Relaxed structures: Ge3Si

In Ge3Si, one Si atom in 12 (site 1 of 4) was replaced by P or Bi. All runs used one cell of 48 atoms, in which the atoms and the lattice relaxed.

Ge3Si (P3m1), relaxed in HSE06:
{"group": "P3m1", "cell": {"a": 3.964, "c": 26.037}, "sites": [["Ge", "1a", 0, 0, 0.0423], ["Ge", "1a", 0, 0, 0.2019], ["Ge", "1a", 0, 0, 0.2961], ["Ge", "1a", 0, 0, 0.4557], ["Ge", "1a", 0, 0, 0.5498], ["Ge", "1a", 0, 0, 0.7056], ["Ge", "1b", "1/3", "2/3", 0.3284], ["Ge", "1b", "1/3", "2/3", 0.4234], ["Ge", "1b", "1/3", "2/3", 0.9199], ["Ge", "1c", "2/3", "1/3", 0.0747], ["Ge", "1c", "2/3", "1/3", 0.1696], ["Ge", "1c", "2/3", "1/3", 0.5823], ["Si", "1a", 0, 0, 0.7981], ["Si", "1a", 0, 0, 0.9503], ["Si", "1b", "1/3", "2/3", 0.8265], ["Si", "1c", "2/3", "1/3", 0.6753]]}

Ge3Si (P3m1), relaxed in HISS:
{"group": "P3m1", "cell": {"a": 3.939, "c": 25.872}, "sites": [["Ge", "1a", 0, 0, 0.0427], ["Ge", "1a", 0, 0, 0.202], ["Ge", "1a", 0, 0, 0.2962], ["Ge", "1a", 0, 0, 0.4555], ["Ge", "1a", 0, 0, 0.5495], ["Ge", "1a", 0, 0, 0.7054], ["Ge", "1b", "1/3", "2/3", 0.3283], ["Ge", "1b", "1/3", "2/3", 0.4233], ["Ge", "1b", "1/3", "2/3", 0.9201], ["Ge", "1c", "2/3", "1/3", 0.075], ["Ge", "1c", "2/3", "1/3", 0.1699], ["Ge", "1c", "2/3", "1/3", 0.5819], ["Si", "1a", 0, 0, 0.798], ["Si", "1a", 0, 0, 0.9506], ["Si", "1b", "1/3", "2/3", 0.8267], ["Si", "1c", "2/3", "1/3", 0.675]]}

P substituting for Si (site 1 of 4) in Ge3Si (P3m1), 1 in 12, spin-polarized, relaxed in r2SCAN:
{"group": "P31m", "cell": {"a": 6.864, "c": 25.873}, "sites": [["Ge", "1a", 0, 0, 0.0416], ["Ge", "1a", 0, 0, 0.2015], ["Ge", "1a", 0, 0, 0.2961], ["Ge", "1a", 0, 0, 0.4559], ["Ge", "1a", 0, 0, 0.5502], ["Ge", "1a", 0, 0, 0.7069], ["Ge", "2b", "1/3", "2/3", 0.041], ["Ge", "2b", "1/3", "2/3", 0.2015], ["Ge", "2b", "1/3", "2/3", 0.2961], ["Ge", "2b", "1/3", "2/3", 0.4565], ["Ge", "2b", "1/3", "2/3", 0.5511], ["Ge", "2b", "1/3", "2/3", 0.7062], ["Ge", "3c", 0, 0.3318, 0.5834], ["Ge", "3c", 0, 0.3335, 0.1692], ["Ge", "3c", 0, 0.3336, 0.0737], ["Ge", "3c", 0, 0.6663, 0.424], ["Ge", "3c", 0, 0.6665, 0.3285], ["Ge", "3c", 0, 0.6676, 0.9189], ["P", "1a", 0, 0, 0.7996], ["Si", "1a", 0, 0, 0.9492], ["Si", "2b", "1/3", "2/3", 0.7981], ["Si", "2b", "1/3", "2/3", 0.9485], ["Si", "3c", 0, 0.3343, 0.6769], ["Si", "3c", 0, 0.665, 0.8257]]}

P substituting for Si (site 1 of 4) in Ge3Si (P3m1), 1 in 12, spin-polarized, relaxed in PBEsol:
{"group": "P31m", "cell": {"a": 6.859, "c": 25.834}, "sites": [["Ge", "1a", 0, 0, 0.0413], ["Ge", "1a", 0, 0, 0.2014], ["Ge", "1a", 0, 0, 0.2961], ["Ge", "1a", 0, 0, 0.456], ["Ge", "1a", 0, 0, 0.5504], ["Ge", "1a", 0, 0, 0.7071], ["Ge", "2b", "1/3", "2/3", 0.0406], ["Ge", "2b", "1/3", "2/3", 0.2014], ["Ge", "2b", "1/3", "2/3", 0.296], ["Ge", "2b", "1/3", "2/3", 0.4568], ["Ge", "2b", "1/3", "2/3", 0.5515], ["Ge", "2b", "1/3", "2/3", 0.7063], ["Ge", "3c", 0, 0.3316, 0.5838], ["Ge", "3c", 0, 0.3335, 0.1689], ["Ge", "3c", 0, 0.3338, 0.0734], ["Ge", "3c", 0, 0.6661, 0.4241], ["Ge", "3c", 0, 0.6664, 0.3285], ["Ge", "3c", 0, 0.6679, 0.9187], ["P", "1a", 0, 0, 0.7998], ["Si", "1a", 0, 0, 0.949], ["Si", "2b", "1/3", "2/3", 0.7984], ["Si", "2b", "1/3", "2/3", 0.9479], ["Si", "3c", 0, 0.3342, 0.6773], ["Si", "3c", 0, 0.6661, 0.8255]]}

Bi substituting for Si (site 1 of 4) in Ge3Si (P3m1), 1 in 12, spin-polarized, relaxed in r2SCAN:
{"group": "P31m", "cell": {"a": 6.909, "c": 26.063}, "sites": [["Bi", "1a", 0, 0, 0.8015], ["Ge", "1a", 0, 0, 0.0414], ["Ge", "1a", 0, 0, 0.2024], ["Ge", "1a", 0, 0, 0.2962], ["Ge", "1a", 0, 0, 0.4551], ["Ge", "1a", 0, 0, 0.5493], ["Ge", "1a", 0, 0, 0.6976], ["Ge", "2b", "1/3", "2/3", 0.0445], ["Ge", "2b", "1/3", "2/3", 0.2018], ["Ge", "2b", "1/3", "2/3", 0.2959], ["Ge", "2b", "1/3", "2/3", 0.4542], ["Ge", "2b", "1/3", "2/3", 0.5479], ["Ge", "2b", "1/3", "2/3", 0.705], ["Ge", "3c", 0, 0.3313, 0.0754], ["Ge", "3c", 0, 0.3322, 0.1702], ["Ge", "3c", 0, 0.3357, 0.5804], ["Ge", "3c", 0, 0.6592, 0.9224], ["Ge", "3c", 0, "2/3", 0.3278], ["Ge", "3c", 0, 0.6671, 0.4227], ["Si", "1a", 0, 0, 0.9485], ["Si", "2b", "1/3", "2/3", 0.7977], ["Si", "2b", "1/3", "2/3", 0.9531], ["Si", "3c", 0, 0.337, 0.6733], ["Si", "3c", 0, 0.6225, 0.8304]]}

Bi substituting for Si (site 1 of 4) in Ge3Si (P3m1), 1 in 12, spin-polarized, relaxed in PBEsol:
{"group": "P31m", "cell": {"a": 6.906, "c": 26.016}, "sites": [["Bi", "1a", 0, 0, 0.8019], ["Ge", "1a", 0, 0, 0.0409], ["Ge", "1a", 0, 0, 0.2024], ["Ge", "1a", 0, 0, 0.2963], ["Ge", "1a", 0, 0, 0.4552], ["Ge", "1a", 0, 0, 0.5496], ["Ge", "1a", 0, 0, 0.6977], ["Ge", "2b", "1/3", "2/3", 0.0444], ["Ge", "2b", "1/3", "2/3", 0.2017], ["Ge", "2b", "1/3", "2/3", 0.2959], ["Ge", "2b", "1/3", "2/3", 0.4543], ["Ge", "2b", "1/3", "2/3", 0.5481], ["Ge", "2b", "1/3", "2/3", 0.7049], ["Ge", "3c", 0, 0.3309, 0.0752], ["Ge", "3c", 0, 0.3321, 0.1701], ["Ge", "3c", 0, 0.3356, 0.5806], ["Ge", "3c", 0, 0.6594, 0.9224], ["Ge", "3c", 0, 0.6666, 0.3278], ["Ge", "3c", 0, 0.6672, 0.4228], ["Si", "1a", 0, 0, 0.9479], ["Si", "2b", "1/3", "2/3", 0.7976], ["Si", "2b", "1/3", "2/3", 0.9529], ["Si", "3c", 0, 0.3372, 0.6736], ["Si", "3c", 0, 0.6226, 0.8304]]}
